Relaxed structures: Fe4Co

Films of Fe4Co were cut with (0001), (10-10) or (10-11) faces. Each has the bulk's composition, and bare surfaces. Indices refer to the conventional cell of the ordered crystal (P-3m1). On the hexagonal axes of the simpler crystal in which Fe and Co aren't told apart, (0001) is of the type {0001}, (10-10) is of the type {10-10} and (10-11) is of the type {50-51}. The in-plane lattice was held at the bulk's, and all atoms relaxed.

The (0001) surface of Fe4Co (P-3m1), 19.2 Å film, relaxed in PBEsol:
10
Lattice="2.4281 0 0 -1.214 2.1028 0 0 0 30.3191" pbc="T T F"
Fe 1.214 0.701 6.551
Fe 0 1.402 8.404
Fe 1.214 0.701 10.306
Co 0 1.402 12.273
Fe 1.214 0.701 14.225
Fe 0 1.402 16.094
Co 1.214 0.701 18.046
Fe 0 1.402 20.013
Fe 1.214 0.701 21.915
Fe 0 1.402 23.768

The (0001) surface of Fe4Co (P-3m1), 19.2 Å film, relaxed in r2SCAN:
10
Lattice="2.4325 0 0 -1.2162 2.1066 0 0 0 30.3191" pbc="T T F"
Fe 1.216 0.702 6.541
Fe 0 1.404 8.393
Fe 1.216 0.702 10.297
Co 0 1.404 12.268
Fe 1.216 0.702 14.225
Fe 0 1.404 16.094
Co 1.216 0.702 18.051
Fe 0 1.404 20.022
Fe 1.216 0.702 21.926
Fe 0 1.404 23.778

The (10-11) surface of Fe4Co (P-3m1), 8.4 Å film, spin-polarized, relaxed in PBEsol (doubtful):
40
Lattice="2.4281 0 0 -1.214 19.3639 0 0 0 21.0202" pbc="T T F"
Fe 0 14.683 6.424
Fe 0 1.054 6.613
Fe 0 10.827 6.844
Fe 1.214 16.798 6.917
Co 0 7 7.361
Co 1.214 12.821 7.373
Fe 0 3.134 7.752
Fe 1.214 8.969 7.815
Fe 1.214 5.134 8.217
Fe 1.214 18.745 8.174
Fe 1.214 14.942 8.565
Fe 1.214 1.34 8.687
Fe 1.214 11.032 8.998
Fe 0 16.903 9.072
Co 1.214 7.202 9.436
Co 0 13.051 9.454
Fe 1.214 3.404 9.853
Fe 0 9.24 9.932
Fe 0 18.927 10.264
Fe 0 5.356 10.353
Fe 0 15.15 10.667
Fe 0 1.579 10.756
Fe 0 11.266 11.089
Fe 1.214 17.102 11.167
Co 0 7.454 11.566
Co 1.214 13.304 11.584
Fe 0 3.603 11.949
Fe 1.214 9.474 12.022
Fe 1.214 19.166 12.333
Fe 1.214 5.564 12.455
Fe 1.214 1.761 12.846
Fe 1.214 15.371 12.804
Fe 1.214 11.536 13.205
Fe 0 17.371 13.268
Co 1.214 7.685 13.647
Co 0 13.505 13.66
Fe 1.214 3.707 14.104
Fe 0 9.679 14.176
Fe 1.214 0.088 14.407
Fe 0 5.822 14.596
